Sr4CaCdAl14 (I-42m)

Sr4CaCdAl14 was derived from Sr2MgAl7 (P-4m2) by replacing Mg by Ca, then replacing 50% of the Ca by Cd in an ordered pattern.

r2SCAN: meta-GGA DFT (VASP), gave the structure
PBEsol: plane-wave DFT (VASP), relaxed for itself
SevenNet-0: machine-learned potential, relaxed for itself

Computing times, on virtual CPUs of a shared Intel Xeon server
Method | k-points | One run
r2SCAN (VASP) | 5×5×5 | not given
r2SCAN (GPAW) | 5×5×5 | 43 min on 8 CPUs
PBEsol (VASP) | 5×5×5 | not given
TPSS (VASP) | 5×5×5 | not given
OFR2 (VASP) | 5×5×5 | not given
HSE06 (VASP) | 6×6×6 | not given
SevenNet-0 | n/a | under 1 s on 1 CPU
One run is the wall time to compute the 20-atom cell from scratch, at fixed geometry with those k-points, plus any analysis of its bands, orbitals and charges, which differs between methods. HSE06 (VASP) takes its exact exchange from every second k-point along each axis.

The density of states is a broadened average over interpolated bands, and can be 20% or more from the value at the Fermi level itself.

data_Sr4CaCdAl14
_symmetry_space_group_name_H-M 'I-42m'
_symmetry_Int_Tables_number 121
_cell_length_a 6.387
_cell_length_b 6.387
_cell_length_c 23.134
_cell_angle_alpha 90
_cell_angle_beta 90
_cell_angle_gamma 90
loop_
_atom_site_label
_atom_site_fract_x
_atom_site_fract_y
_atom_site_fract_z
Cd1 0 0 0
Ca1 0 0 0.5
Al1 0 0.5 0
Al2 0 0.5 0.25
Al3 0 0 0.2517
Al4 0.2531 0.2531 0.315
Al5 0.2626 0.2626 0.4282
Sr1 0.2501 0.2501 0.1312

Method | Formation energy (eV/atom) | Volume per atom (Å³) | Bulk modulus (GPa) | Density of states within 0.4 eV of E_F (states/eV per atom)
r2SCAN | −0.219 | 23.59 | n/a | 0.31
PBEsol | −0.182 | 23.08 | n/a | 0.36
SevenNet-0 | −0.215 | 23.83 | 46 | n/a

It has no band gap in r2SCAN. It has none in HSE06 either.

At 0 K, SevenNet-0 finds no imaginary vibration in a supercell of 80 atoms. Its r2SCAN energy of mixing from Sr2CaAl7 and Sr2CdAl7 in the P-4m2 structure is +12 meV/atom.